Relaxed structures: SrAu4Sb

One point defect at a time was put into SrAu4Sb: Sr vacancy; Au-on-Sb antisite. The perfect cell has 24 atoms. Its lattice was held, and the atoms relaxed.

SrAu4Sb (F-43m), relaxed in optPBE-vdW (VASP):
{"group": "F-43m", "cell": {"a": 8.146}, "sites": [["Au", "16e", 0.1252, 0.1252, 0.6252], ["Sb", "4c", 0.25, 0.25, 0.25], ["Sr", "4a", 0, 0, 0]]}

A neutral Sr vacancy in SrAu4Sb (F-43m), 24-atom cell, relaxed in r2SCAN (VASP):
{"group": "P-43m", "cell": {"a": 8.047}, "sites": [["Au", "4e", 0.3751, 0.3751, 0.6249], ["Au", "12i", 0.1222, 0.1222, 0.6316], ["Sb", "4e", 0.2211, 0.2211, 0.2211], ["Sr", "3c", 0, 0.5, 0.5]]}

A neutral Sr vacancy in SrAu4Sb (F-43m), 24-atom cell, relaxed in PBEsol (VASP):
{"group": "P-43m", "cell": {"a": 7.954}, "sites": [["Au", "4e", 0.3752, 0.3752, 0.6248], ["Au", "12i", 0.1229, 0.1229, 0.6299], ["Sb", "4e", 0.2241, 0.2241, 0.2241], ["Sr", "3c", 0, 0.5, 0.5]]}

A neutral Sr vacancy in SrAu4Sb (F-43m), 24-atom cell, relaxed in optPBE-vdW (VASP):
{"group": "P-43m", "cell": {"a": 8.146}, "sites": [["Au", "4e", 0.3752, 0.3752, 0.6248], ["Au", "12i", 0.1232, 0.1232, 0.6297], ["Sb", "4e", 0.224, 0.224, 0.224], ["Sr", "3c", 0, 0.5, 0.5]]}

A neutral Au-on-Sb antisite in SrAu4Sb (F-43m), 24-atom cell, relaxed in r2SCAN (VASP):
{"group": "P-43m", "cell": {"a": 8.047}, "sites": [["Au", "1a", 0, 0, 0], ["Au", "4e", 0.3748, 0.3748, 0.3748], ["Au", "12i", 0.1231, 0.1231, 0.3709], ["Sb", "3c", 0, 0.5, 0.5], ["Sr", "4e", 0.2454, 0.2454, 0.7546]]}

A neutral Au-on-Sb antisite in SrAu4Sb (F-43m), 24-atom cell, relaxed in PBEsol (VASP):
{"group": "P-43m", "cell": {"a": 7.954}, "sites": [["Au", "1a", 0, 0, 0], ["Au", "4e", 0.3747, 0.3747, 0.3747], ["Au", "12i", 0.1235, 0.1235, 0.3718], ["Sb", "3c", 0, 0.5, 0.5], ["Sr", "4e", 0.2448, 0.2448, 0.7552]]}

A neutral Au-on-Sb antisite in SrAu4Sb (F-43m), 24-atom cell, relaxed in optPBE-vdW (VASP):
{"group": "P-43m", "cell": {"a": 8.146}, "sites": [["Au", "1a", 0, 0, 0], ["Au", "4e", 0.3749, 0.3749, 0.3749], ["Au", "12i", 0.1236, 0.1236, 0.3721], ["Sb", "3c", 0, 0.5, 0.5], ["Sr", "4e", 0.2448, 0.2448, 0.7552]]}
